Relaxed structures: InGe2TaTe8

A uniaxial stress strained InGe2TaTe8 along [010]. Positive strain is tensile. Indices refer to the conventional cell of the ordered crystal (Cm). The atoms and the rest of the lattice relaxed, so that the only stress is the imposed one.

InGe2TaTe8 (Cm), -0.75% uniaxial strain along [010], relaxed in PBE+D3(BJ) (GPAW):
{"group": "Cm", "cell": {"a": 15.351, "b": 3.888, "c": 11.318, "beta": 94.03}, "sites": [["Ge", "2a", 0.23, 0.5, 0.9736], ["Ge", "2a", 0.2411, 0, 0.4606], ["In", "2a", 0.1746, 0.5, 0.7304], ["Ta", "2a", 0.3493, 0, 0.2745], ["Te", "2a", 0.0305, 0, 0.7642], ["Te", "2a", 0.0792, 0, 0.0003], ["Te", "2a", 0.1202, 0.5, 0.4764], ["Te", "2a", 0.2173, 0.5, 0.2121], ["Te", "2a", 0.3136, 0, 0.6854], ["Te", "2a", 0.3558, 0, 0.012], ["Te", "2a", 0.4065, 0.5, 0.456], ["Te", "2a", 0.4818, 0.5, 0.2324]]}

InGe2TaTe8 (Cm), +0.75% uniaxial strain along [010], relaxed in PBE+D3(BJ) (GPAW):
{"group": "Cm", "cell": {"a": 15.264, "b": 3.947, "c": 11.289, "beta": 93.84}, "sites": [["Ge", "2a", 0.231, 0.5, 0.9735], ["Ge", "2a", 0.2401, 0, 0.4602], ["In", "2a", 0.1739, 0.5, 0.7301], ["Ta", "2a", 0.3498, 0, 0.2742], ["Te", "2a", 0.0307, 0, 0.7653], ["Te", "2a", 0.0804, 0, 0.0015], ["Te", "2a", 0.1197, 0.5, 0.4762], ["Te", "2a", 0.2182, 0.5, 0.2121], ["Te", "2a", 0.3126, 0, 0.6858], ["Te", "2a", 0.3562, 0, 0.0115], ["Te", "2a", 0.4053, 0.5, 0.4557], ["Te", "2a", 0.4821, 0.5, 0.2318]]}

InGe2TaTe8 (Cm), +1.5% uniaxial strain along [010], relaxed in PBE+D3(BJ) (GPAW):
{"group": "Cm", "cell": {"a": 15.207, "b": 3.977, "c": 11.278, "beta": 93.72}, "sites": [["Ge", "2a", 0.2313, 0.5, 0.9736], ["Ge", "2a", 0.2396, 0, 0.46], ["In", "2a", 0.1734, 0.5, 0.73], ["Ta", "2a", 0.3501, 0, 0.2741], ["Te", "2a", 0.0306, 0, 0.7658], ["Te", "2a", 0.0814, 0, 0.002], ["Te", "2a", 0.1193, 0.5, 0.4761], ["Te", "2a", 0.2186, 0.5, 0.2121], ["Te", "2a", 0.3121, 0, 0.6859], ["Te", "2a", 0.3566, 0, 0.0114], ["Te", "2a", 0.4047, 0.5, 0.4555], ["Te", "2a", 0.4824, 0.5, 0.2315]]}

InGe2TaTe8 (Cm), +1.5% uniaxial strain along [010], other dimensions held, relaxed in PBE+D3(BJ) (GPAW):
{"group": "Cm", "cell": {"a": 15.31, "b": 3.977, "c": 11.303, "beta": 93.93}, "sites": [["Ge", "2a", 0.2305, 0.5, 0.9739], ["Ge", "2a", 0.2401, 0, 0.4602], ["In", "2a", 0.1743, 0.5, 0.7298], ["Ta", "2a", 0.3495, 0, 0.2743], ["Te", "2a", 0.0322, 0, 0.7656], ["Te", "2a", 0.081, 0, 0.0019], ["Te", "2a", 0.1204, 0.5, 0.4758], ["Te", "2a", 0.2188, 0.5, 0.2123], ["Te", "2a", 0.3122, 0, 0.6859], ["Te", "2a", 0.3552, 0, 0.0119], ["Te", "2a", 0.4049, 0.5, 0.4551], ["Te", "2a", 0.481, 0.5, 0.2314]]}
